Relaxed structures: CuBiOTe

Films of CuBiOTe with (100) faces were cut to different thicknesses. Each has the bulk's composition, and bare surfaces. Indices refer to the conventional cell of the ordered crystal (P4/nmm). The in-plane lattice was held at the bulk's, and all atoms relaxed.

The (100) surface of CuBiOTe (P4/nmm), 4.0 Å film, relaxed in r2SCAN:
8
Lattice="4.0268 0 0 0 9.6423 0 0 0 14.9985" pbc="T T F"
Te 2.013 6.573 6.313
O 0 0.098 6.55
Bi 2.013 1.285 6.886
Cu 0 5.325 7.182
Cu 2.013 4.318 7.816
Bi 0 8.357 8.112
O 2.013 9.545 8.449
Te 0 3.07 8.686

The (100) surface of CuBiOTe (P4/nmm), 6.0 Å film, relaxed in r2SCAN:
12
Lattice="4.0268 0 0 0 9.6423 0 0 0 16.9971" pbc="T T F"
Te 2.013 6.447 6.234
O 0 0.006 6.696
Bi 2.013 1.014 6.657
Cu 0 5.199 7.1
Te 0 2.996 8.499
Cu 2.013 5.1 8.499
Bi 0 8.212 8.499
O 2.013 9.532 8.499
Cu 0 5.199 9.897
O 0 0.006 10.301
Bi 2.013 1.014 10.34
Te 2.013 6.447 10.763

The (100) surface of CuBiOTe (P4/nmm), 8.0 Å film, relaxed in r2SCAN:
16
Lattice="4.0268 0 0 0 9.6423 0 0 0 18.9956" pbc="T T F"
Te 2.013 6.655 6.354
O 0 0.131 6.593
Bi 2.013 1.201 6.709
Cu 0 5.364 7.148
Te 0 3.124 8.306
Bi 0 8.388 8.26
O 2.013 0.043 8.473
Cu 2.013 4.992 8.569
Cu 0 4.65 10.427
O 0 9.6 10.522
Bi 2.013 1.255 10.736
Te 2.013 6.519 10.69
Cu 2.013 4.278 11.848
Bi 0 8.442 12.287
O 2.013 9.511 12.403
Te 0 2.987 12.641

The (100) surface of CuBiOTe (P4/nmm), 10.0 Å film, relaxed in PBEsol:
20
Lattice="3.9971 0 0 0 9.5238 0 0 0 20.9941" pbc="T T F"
Te 1.999 6.443 6.305
O 0 0.058 6.587
Bi 1.999 1.135 6.718
Cu 0 5.176 7.137
Bi 0 8.116 8.285
Te 0 3.015 8.467
Cu 1.999 4.84 8.547
O 1.999 9.447 8.48
Bi 1.999 1.003 10.497
Cu 0 4.794 10.497
Te 1.999 6.494 10.497
O 0 9.413 10.497
Cu 1.999 4.84 12.447
Te 0 3.015 12.527
O 1.999 9.447 12.514
Bi 0 8.116 12.709
Cu 0 5.176 13.857
Bi 1.999 1.135 14.277
O 0 0.058 14.407
Te 1.999 6.443 14.689

The (100) surface of CuBiOTe (P4/nmm), 10.0 Å film, relaxed in r2SCAN:
20
Lattice="4.0268 0 0 0 9.6423 0 0 0 20.9941" pbc="T T F"
Te 2.013 6.566 6.242
O 0 0.065 6.63
Bi 2.013 1.14 6.728
Cu 0 5.248 7.031
Bi 0 8.218 8.243
Te 0 3.08 8.382
Cu 2.013 4.933 8.448
O 2.013 9.553 8.481
Bi 2.013 0.958 10.497
Cu 0 4.798 10.497
Te 2.013 6.476 10.497
O 0 9.545 10.497
Cu 2.013 4.933 12.546
O 2.013 9.553 12.514
Te 0 3.08 12.612
Bi 0 8.218 12.751
Cu 0 5.248 13.963
Bi 2.013 1.14 14.266
O 0 0.065 14.364
Te 2.013 6.566 14.752
